Relaxed structures: Hf2TaIr

In Hf2TaIr, one Ir atom in 8 was replaced by Ni or Pt. All runs used one cell of 32 atoms, in which the atoms and the lattice relaxed.

Hf2TaIr (P4/mmm), relaxed in HSE06:
{"group": "P4/mmm", "cell": {"a": 3.255, "c": 7.033}, "sites": [["Hf", "2g", 0, 0, 0.2659], ["Ir", "1d", 0.5, 0.5, 0.5], ["Ta", "1c", 0.5, 0.5, 0]]}

Hf2TaIr (P4/mmm), relaxed in HISS:
{"group": "P4/mmm", "cell": {"a": 3.232, "c": 7.114}, "sites": [["Hf", "2g", 0, 0, 0.2655], ["Ir", "1d", 0.5, 0.5, 0.5], ["Ta", "1c", 0.5, 0.5, 0]]}

Ni substituting for Ir in Hf2TaIr (P4/mmm), 1 in 8, relaxed in r2SCAN:
{"group": "I4/mmm", "cell": {"a": 9.216, "c": 13.919}, "sites": [["Hf", "16n", 0, 0.2483, 0.1161], ["Hf", "16n", 0, 0.2506, 0.3828], ["Ir", "2b", 0, 0, 0.5], ["Ir", "4c", 0, 0.5, 0], ["Ir", "8h", 0.25, 0.25, 0], ["Ni", "2a", 0, 0, 0], ["Ta", "4d", 0, 0.5, 0.25], ["Ta", "4e", 0, 0, 0.2501], ["Ta", "8f", 0.25, 0.25, 0.25]]}

Ni substituting for Ir in Hf2TaIr (P4/mmm), 1 in 8, relaxed in PBEsol:
{"group": "I4/mmm", "cell": {"a": 9.182, "c": 13.706}, "sites": [["Hf", "16n", 0, 0.2482, 0.1166], ["Hf", "16n", 0, 0.2507, 0.3822], ["Ir", "2b", 0, 0, 0.5], ["Ir", "4c", 0, 0.5, 0], ["Ir", "8h", 0.2497, 0.2497, 0.5], ["Ni", "2a", 0, 0, 0], ["Ta", "4d", 0, 0.5, 0.25], ["Ta", "4e", 0, 0, 0.2501], ["Ta", "8f", 0.25, 0.25, 0.25]]}

Ni substituting for Ir in Hf2TaIr (P4/mmm), 1 in 8, relaxed in HSE06:
{"group": "I4/mmm", "cell": {"a": 9.193, "c": 14.063}, "sites": [["Hf", "16n", 0, 0.2481, 0.1158], ["Hf", "16n", 0, 0.2506, 0.3831], ["Ir", "2b", 0, 0, 0.5], ["Ir", "4c", 0, 0.5, 0], ["Ir", "8h", 0.2492, 0.2492, 0.5], ["Ni", "2a", 0, 0, 0], ["Ta", "4d", 0, 0.5, 0.25], ["Ta", "4e", 0, 0, 0.2504], ["Ta", "8f", 0.25, 0.25, 0.25]]}

Ni substituting for Ir in Hf2TaIr (P4/mmm), 1 in 8, relaxed in HISS:
{"group": "I4/mmm", "cell": {"a": 9.138, "c": 14.223}, "sites": [["Hf", "16n", 0, 0.2471, 0.1153], ["Hf", "16n", 0, 0.2505, 0.3837], ["Ir", "2b", 0, 0, 0.5], ["Ir", "4c", 0, 0.5, 0], ["Ir", "8h", 0.249, 0.249, 0.5], ["Ni", "2a", 0, 0, 0], ["Ta", "4d", 0, 0.5, 0.25], ["Ta", "4e", 0, 0, 0.2513], ["Ta", "8f", 0.25, 0.25, 0.25]]}

Pt substituting for Ir in Hf2TaIr (P4/mmm), 1 in 8, relaxed in r2SCAN:
{"group": "I4/mmm", "cell": {"a": 9.266, "c": 13.858}, "sites": [["Hf", "16n", 0, 0.2499, 0.3827], ["Hf", "16n", 0, 0.2515, 0.1174], ["Ir", "2b", 0, 0, 0.5], ["Ir", "4c", 0, 0.5, 0], ["Ir", "8h", 0.249, 0.249, 0.5], ["Pt", "2a", 0, 0, 0], ["Ta", "4d", 0, 0.5, 0.25], ["Ta", "4e", 0, 0, 0.2497], ["Ta", "8f", 0.25, 0.25, 0.25]]}

Pt substituting for Ir in Hf2TaIr (P4/mmm), 1 in 8, relaxed in PBEsol:
{"group": "I4/mmm", "cell": {"a": 9.23, "c": 13.65}, "sites": [["Hf", "16n", 0, 0.2499, 0.382], ["Hf", "16n", 0, 0.2515, 0.118], ["Ir", "2b", 0, 0, 0.5], ["Ir", "4c", 0, 0.5, 0], ["Ir", "8h", 0.249, 0.249, 0.5], ["Pt", "2a", 0, 0, 0], ["Ta", "4d", 0, 0.5, 0.25], ["Ta", "4e", 0, 0, 0.2496], ["Ta", "8f", 0.25, 0.25, 0.25]]}

Pt substituting for Ir in Hf2TaIr (P4/mmm), 1 in 8, relaxed in HSE06:
{"group": "I4/mmm", "cell": {"a": 9.238, "c": 14.009}, "sites": [["Hf", "16n", 0, 0.2498, 0.3829], ["Hf", "16n", 0, 0.2515, 0.1171], ["Ir", "2b", 0, 0, 0.5], ["Ir", "4c", 0, 0.5, 0], ["Ir", "8h", 0.2488, 0.2488, 0.5], ["Pt", "2a", 0, 0, 0], ["Ta", "4d", 0, 0.5, 0.25], ["Ta", "4e", 0, 0, 0.2498], ["Ta", "8f", 0.25, 0.25, 0.25]]}

Pt substituting for Ir in Hf2TaIr (P4/mmm), 1 in 8, relaxed in HISS:
{"group": "I4/mmm", "cell": {"a": 9.187, "c": 14.135}, "sites": [["Hf", "16n", 0, 0.2496, 0.3831], ["Hf", "16n", 0, 0.2513, 0.1171], ["Ir", "2b", 0, 0, 0.5], ["Ir", "4c", 0, 0.5, 0], ["Ir", "8h", 0.2488, 0.2488, 0.5], ["Pt", "2a", 0, 0, 0], ["Ta", "4d", 0, 0.5, 0.25], ["Ta", "4e", 0, 0, 0.25], ["Ta", "8f", 0.25, 0.25, 0.25]]}
